Relaxed structures: CaYSe2F

One point defect at a time was put into CaYSe2F: F vacancy; Y-on-Ca antisite; Se vacancy (next to 1 Y). The perfect cell has 30 atoms. Its lattice was held, and the atoms relaxed.

A neutral F vacancy in CaYSe2F (P4/nmm), 30-atom cell, relaxed in r2SCAN:
{"group": "C222", "cell": {"a": 5.661, "b": 16.983, "c": 14.213}, "sites": [["Ca", "4k", 0.25, 0.25, 0.0905], ["Ca", "8l", 0.2241, 0.4091, 0.8993], ["F", "2b", 0, 0.5, 0], ["F", "4g", 0, 0.1604, 0], ["F", "4g", 0, 0.3299, 0], ["Se", "4k", 0.25, 0.25, 0.4061], ["Se", "4k", 0.25, 0.25, 0.8097], ["Se", "8l", 0.2358, 0.0797, 0.1839], ["Se", "8l", 0.2493, 0.4169, 0.592], ["Y", "4k", 0.25, 0.25, 0.6217], ["Y", "8l", 0.2491, 0.083, 0.3726]]}

A neutral F vacancy in CaYSe2F (P4/nmm), 30-atom cell, relaxed in PBEsol:
{"group": "C222", "cell": {"a": 5.595, "b": 16.786, "c": 14.113}, "sites": [["Ca", "4k", 0.25, 0.25, 0.0914], ["Ca", "8l", 0.2245, 0.4094, 0.8984], ["F", "2b", 0, 0.5, 0], ["F", "4g", 0, 0.1593, 0], ["F", "4g", 0, 0.3297, 0], ["Se", "4k", 0.25, 0.25, 0.4066], ["Se", "4k", 0.25, 0.25, 0.809], ["Se", "8l", 0.2346, 0.0796, 0.1845], ["Se", "8l", 0.2494, 0.4169, 0.5909], ["Y", "4k", 0.25, 0.25, 0.6207], ["Y", "8l", 0.2494, 0.0831, 0.3734]]}

A neutral F vacancy in CaYSe2F (P4/nmm), 30-atom cell, relaxed in r2SCAN+D3(BJ)-ATM:
{"group": "C222", "cell": {"a": 5.64, "b": 16.919, "c": 14.147}, "sites": [["Ca", "4k", 0.25, 0.25, 0.0909], ["Ca", "8l", 0.2248, 0.4093, 0.8993], ["F", "2b", 0, 0.5, 0], ["F", "4g", 0, 0.1603, 0], ["F", "4g", 0, 0.33, 0], ["Se", "4k", 0.25, 0.25, 0.4058], ["Se", "4k", 0.25, 0.25, 0.8099], ["Se", "8l", 0.2355, 0.0796, 0.1835], ["Se", "8l", 0.2493, 0.4169, 0.592], ["Y", "4k", 0.25, 0.25, 0.6215], ["Y", "8l", 0.2492, 0.0831, 0.3726]]}

A neutral Y-on-Ca antisite in CaYSe2F (P4/nmm), 30-atom cell, relaxed in r2SCAN:
30
Lattice="4.003 4.003 0 -8.0061 4.003 0 0 0 14.2133" pbc="T T T"
F -2.002 2.002 0.011
F -7.937 3.994 0.036
F -4.072 4.012 0.036
F 0 4.003 0.011
F -5.996 5.936 0.036
F -2.01 6.073 0.036
Y -6.005 4.003 1.291
Ca -1.983 3.984 1.284
Ca 1.983 4.022 1.284
Se -4.003 6.005 2.631
Se 0.079 1.923 2.663
Se -4.082 2.08 2.663
Y -4.003 6.005 5.337
Y -4.005 2.003 5.354
Y 0.002 2 5.354
Se -6.005 4.003 5.79
Se -2.001 4.002 5.783
Se 2.001 4.004 5.783
Se -0.002 2.003 8.421
Se -4.003 6.005 8.404
Se 0.002 6.003 8.421
Y -6.005 4.003 8.887
Y -2.003 4.005 8.898
Y 2.003 4.001 8.898
Se -6.005 4.003 11.543
Se -2.013 4.014 11.564
Se 2.013 3.992 11.564
Ca -4.003 6.005 12.828
Ca -0.02 2.021 12.874
Ca 0.02 5.985 12.874

A neutral Y-on-Ca antisite in CaYSe2F (P4/nmm), 30-atom cell, relaxed in PBEsol:
30
Lattice="3.9566 3.9566 0 -7.9132 3.9566 0 0 0 14.1125" pbc="T T T"
F -1.978 1.978 0.012
F -7.85 3.949 0.036
F -4.02 3.965 0.036
F 0 3.957 0.012
F -5.927 5.871 0.036
F -1.986 5.999 0.036
Ca -1.958 3.937 1.292
Y -5.935 3.957 1.287
Ca 1.958 3.977 1.292
Se -3.957 5.935 2.617
Se 0.081 1.897 2.655
Se -4.038 2.059 2.655
Y -3.958 1.979 5.329
Y 0.001 1.977 5.329
Y -3.957 5.935 5.305
Se -5.935 3.957 5.76
Se -1.978 3.956 5.754
Se 1.978 3.957 5.754
Se -3.957 5.935 8.331
Se -0.002 1.98 8.352
Se 0.002 5.933 8.352
Y -5.935 3.957 8.812
Y -1.98 3.958 8.821
Y 1.98 3.955 8.821
Se 1.989 3.945 11.471
Se -5.935 3.957 11.454
Se -1.989 3.968 11.471
Ca -3.957 5.935 12.725
Ca -0.02 1.999 12.771
Ca 0.02 5.915 12.771

A neutral Y-on-Ca antisite in CaYSe2F (P4/nmm), 30-atom cell, relaxed in r2SCAN+D3(BJ)-ATM:
30
Lattice="3.9879 3.9879 0 -7.9757 3.9879 0 0 0 14.1472" pbc="T T T"
F -1.994 1.994 0.01
F -7.91 3.979 0.034
F -4.054 3.996 0.034
F 0 3.988 0.01
F -5.973 5.916 0.034
F -2.002 6.048 0.034
Y -5.982 3.988 1.29
Ca -1.974 3.968 1.282
Ca 1.974 4.007 1.282
Se 0.075 1.919 2.648
Se -4.063 2.069 2.648
Se -3.988 5.982 2.618
Y -3.989 1.995 5.331
Y 0.001 1.992 5.331
Y -3.988 5.982 5.316
Se -5.982 3.988 5.76
Se -1.993 3.987 5.754
Se 1.993 3.989 5.754
Se -0.002 1.996 8.385
Se -3.988 5.982 8.368
Se 0.002 5.98 8.385
Y -5.982 3.988 8.844
Y -1.995 3.989 8.855
Y 1.995 3.986 8.855
Se -5.982 3.988 11.493
Se -2.005 3.999 11.512
Se 2.005 3.977 11.512
Ca -0.019 2.013 12.81
Ca -3.988 5.982 12.766
Ca 0.019 5.962 12.81

A neutral Se vacancy (next to 1 Y) in CaYSe2F (P4/nmm), 30-atom cell, relaxed in r2SCAN:
29
Lattice="4.003 4.003 0 -8.0061 4.003 0 0 0 14.2133" pbc="T T T"
F -2.002 2.002 0.046
F 0 4.003 0.046
Ca -6.005 4.003 1.425
Ca -2.002 4.003 1.427
Ca 2.002 4.003 1.427
Se -4.003 6.005 2.594
Se -0.001 2.003 2.67
Se 0.001 6.003 2.67
Y -0.029 2.03 5.339
Y -4.003 6.005 5.299
Y 0.029 5.976 5.339
Se -6.005 4.003 5.559
Se -2.008 4.009 5.785
Se 2.008 3.997 5.785
Y -6.005 4.003 8.343
Se -4.003 6.005 8.345
Se -4.017 2.016 8.486
Se 0.014 1.987 8.486
Y -2.012 4.013 8.831
Y 2.012 3.993 8.831
Se 2.173 3.831 11.546
Se -2.173 4.175 11.546
Ca -0.082 2.084 13.056
Ca 0.082 5.922 13.056
Ca -4.003 6.005 13.222
F -7.94 4.046 14.179
F -4.069 3.96 14.179
F -6.048 5.938 14.179
F -1.958 6.071 14.179

A neutral Se vacancy (next to 1 Y) in CaYSe2F (P4/nmm), 30-atom cell, relaxed in PBEsol:
29
Lattice="3.9566 3.9566 0 -7.9132 3.9566 0 0 0 14.1125" pbc="T T T"
F -1.978 1.978 0.055
F 0 3.957 0.055
Ca -5.935 3.957 1.431
Ca -1.982 3.96 1.436
Ca 1.982 3.953 1.436
Se -3.957 5.935 2.599
Se -3.956 1.977 2.669
Se -0.001 1.979 2.669
Y -0.027 2.005 5.321
Y -3.957 5.935 5.298
Y 0.027 5.908 5.321
Se -5.935 3.957 5.449
Se -1.983 3.961 5.753
Se 1.983 3.952 5.753
Y -5.935 3.957 8.223
Se -3.957 5.935 8.286
Se -3.973 1.995 8.424
Se 0.017 1.962 8.424
Y 1.986 3.949 8.756
Y -1.986 3.965 8.756
Se 2.135 3.8 11.453
Se -2.135 4.114 11.453
Ca -0.086 2.064 12.951
Ca 0.086 5.849 12.951
Ca -3.957 5.935 13.113
F -4.017 3.914 14.078
F -7.853 3.999 14.078
F -5.977 5.874 14.078
F -1.936 5.995 14.078

A neutral Se vacancy (next to 1 Y) in CaYSe2F (P4/nmm), 30-atom cell, relaxed in r2SCAN+D3(BJ)-ATM:
29
Lattice="3.9879 3.9879 0 -7.9757 3.9879 0 0 0 14.1472" pbc="T T T"
F -1.994 1.994 0.043
F 0 3.988 0.043
Ca -5.982 3.988 1.427
Ca -1.996 3.99 1.42
Ca 1.996 3.985 1.42
Se -3.988 5.982 2.589
Se -0.003 1.997 2.654
Se 0.003 5.979 2.654
Y -0.027 2.021 5.314
Y -3.988 5.982 5.292
Y 0.027 5.954 5.314
Se -5.982 3.988 5.519
Se -1.999 3.993 5.754
Se 1.999 3.982 5.754
Y -5.982 3.988 8.308
Se -3.988 5.982 8.322
Se -4.003 2.009 8.455
Se 0.015 1.979 8.455
Y -2.002 3.996 8.787
Y 2.002 3.979 8.787
Se 2.163 3.819 11.494
Se -2.163 4.157 11.494
Ca -0.082 2.075 12.985
Ca 0.082 5.9 12.985
Ca -3.988 5.982 13.151
F -4.054 3.945 14.112
F -7.91 4.031 14.112
F -6.025 5.916 14.112
F -1.951 6.048 14.112
